Orthorhombic CuHSe from first principles

This crystal was modelled from LiHSe (Cc) by replacing Li by Cu.

Method
PBEsol: plane-wave DFT (VASP), gave the structure
HSE06: hybrid DFT (VASP), at the PBEsol geometry
PET-OMAD-S: machine-learned potential, relaxed for itself
r2SCAN: meta-GGA DFT (VASP), relaxed for itself

Computing times, on virtual CPUs of a shared Intel Xeon server
Method | k-points | One run
PBEsol (VASP) | 7×7×4 | 41 s on 1 CPU
r2SCAN (VASP) | 7×7×4 | 3 min on 1 CPU
B3PW91 (VASP) | 4×4×2 | 88 s on 4 CPUs
HSE06 (VASP) | 4×4×2 | 82 s on 4 CPUs
PET-OMAD-S | n/a | under 1 s on 1 CPU
One run is the wall time to compute the 6-atom cell from scratch, at fixed geometry with those k-points, plus any analysis of its bands, orbitals and charges, which differs between methods.

The cell's proportions changed by 31% as it relaxed. Optical values are for the mean permittivity over polarisations, from direct transitions, broadened by 0.1 eV or more, and lack excitons, local fields and phonons. They have a k-mesh of their own (12×12×8), which can leave them a few per cent off. For HSE06 they come from the transitions of PBEsol, all moved by the difference between the direct gaps, which can jump by a few tenths of an eV where that gap changes its k-point or its bands. The onset of absorption is not the band gap. In tests on known crystals, it was typically 23% too low in PBEsol and 8% too low in r2SCAN, but 9% too high with the hybrid HSE06. In tests on transparent crystals, the index at 589 nm was typically 11% too high in PBEsol and 6% too high in r2SCAN, and 3 or 4% off with the hybrid HSE06. In tests on known crystals, the index and extinction at 193 nm were typically 0.1 off, and at times 0.6. A method whose gap is too narrow can find absorption in a crystal that is really transparent at that wavelength.

Structure
The crystal is orthorhombic (Ama2). Its primitive cell in POSCAR format:
CuHSe
1.0
2.7446 -3.0478 0.0991
2.7446 3.0478 0.0991
-0.1887 0 5.2248
H Cu Se
2 2 2
Direct
0.586 0.4579 0.7322
0.4579 0.586 0.2322
0.045 0.045 0.9822
0.045 0.045 0.4822
0.9533 0.5184 0.7322
0.5184 0.9533 0.2322

Properties
Property | PBEsol | HSE06 | PET-OMAD-S | r2SCAN
Band gap (eV) | 0.28 | 1.61 | n/a | 0.65
Formation energy (eV/atom) | −0.008 | n/a | −0.028 | −0.043
Volume per atom (Å³) | 14.59 | n/a | 14.22 | 15.32
Onset of strong absorption (10 per μm), in eV | 1.67 | 2.87 | n/a | 2.02
Reflectance at 589 nm (%) | 35.3 | 27.5 | n/a | 32.3
Refractive index at 589 nm | 3.51 | 3.20 | n/a | 3.50
Extinction coefficient at 193 nm | 1.77 | 1.55 | n/a | 1.20
Bulk modulus (GPa) | 46 | n/a | 47 | n/a

The PBEsol gap is so narrow that the bands may be crossed or inverted.

Stability
At 0 K, PBEsol finds no imaginary vibration at the zone centre.